Ni2Au (P-3m1)

This crystal was derived from Ni2Cu (P-3m1) by replacing Cu by Au.

VASP relaxed the cell in PBEsol, with PBE PAW potentials (Ni, Au), a 500 eV cutoff, Gaussian smearing of 0.1 eV. That geometry also served for OFR2 (VASP) and r2SCAN (GPAW). A copy was also relaxed with the machine-learned potential SevenNet-l3i5.

Computing times, on virtual CPUs of a shared AMD EPYC server
Method | k-points | One run
PBEsol (VASP) | 18×18×6 | not given
OFR2 (VASP) | 18×18×6 | not given
r2SCAN (GPAW) | 18×18×6 | 6.2 min on 8 CPUs
RPA@PBEsol (VASP) | n/a | not given
SevenNet-l3i5 | n/a | under 1 s on 1 CPU
PBEsol+DMFT (w2dynamics) | 14×14×6 | not given
One run is the wall time to compute the 3-atom cell from scratch, at fixed geometry with those k-points, plus any analysis of its bands, orbitals and charges, which differs between methods. The RPA's time for a cell covers about twenty starts of its program, on the primitive cell and several k-meshes, which count as one run. DMFT's k-points and times are for primitive cells, which can have fewer atoms, and one run covers its bands and all the iterations of its loop.

OFR2 is an orbital-free form of r2SCAN, made for metals, which takes the density's Laplacian in place of the kinetic energy density. The density of states is a broadened average over interpolated bands, and can be 20% or more from the value at the Fermi level itself. Bulk Ni2Au (Ni2Au) was computed with parallel spins. At its relaxed geometry under PBEsol, the lower of two antiparallel starts ends within 15 meV per magnetic atom, so the true order is left open. The k-mesh alone can make changes of about 3% in the density of states, so its trend here is hardly resolved.

Formation energy (eV/atom): PBEsol gives 0.185, SevenNet-l3i5 gives 0.208
Spin moment per atom (μB): PBEsol gives 0.39, OFR2 gives 0.42, r2SCAN gives 0.48
Volume per atom (Å³): PBEsol gives 12.95, SevenNet-l3i5 gives 13.85
Bulk modulus (GPa): SevenNet-l3i5 gives 150
Density of states within 0.4 eV of E_F (states/eV per atom): PBEsol gives 1.36, OFR2 gives 1.17, r2SCAN gives 0.95

It has no band gap in PBEsol, and the states at the Fermi level are mainly Ni d. Dynamical mean-field theory (PBEsol+DMFT in w2dynamics; U = 8.5 eV and J = 0.93 eV on Ni d) describes the paramagnet at 600 K. Such results depend on U and J. The paramagnet is a Fermi liquid. It has a mass enhancement of 2.8 and no large unscreened d moment.

At 0 K, SevenNet-l3i5 finds no imaginary vibration in a supercell of 12 atoms. In PBEsol it is unstable against its elements. The RPA's numerical error is about 5 meV per atom in a crystal with a clear gap and 15 in one without (40 in a magnetic metal), or at times three times that, so it doesn't resolve smaller differences. Its formation energies count from magnetic elements whose own energies can be 0.1 to 0.2 eV per atom off. In RPA@PBEsol (VASP), at the PBEsol geometry and so with some strain energy, this crystal's formation energy from the elements is 0.163 eV/atom.

The crystal is trigonal, P-3m1 (No. 164), with a = 2.688 Å, c = 6.208 Å. Its sites are Ni 2d (1/3, 2/3, 0.354); Au 1a (0, 0, 0).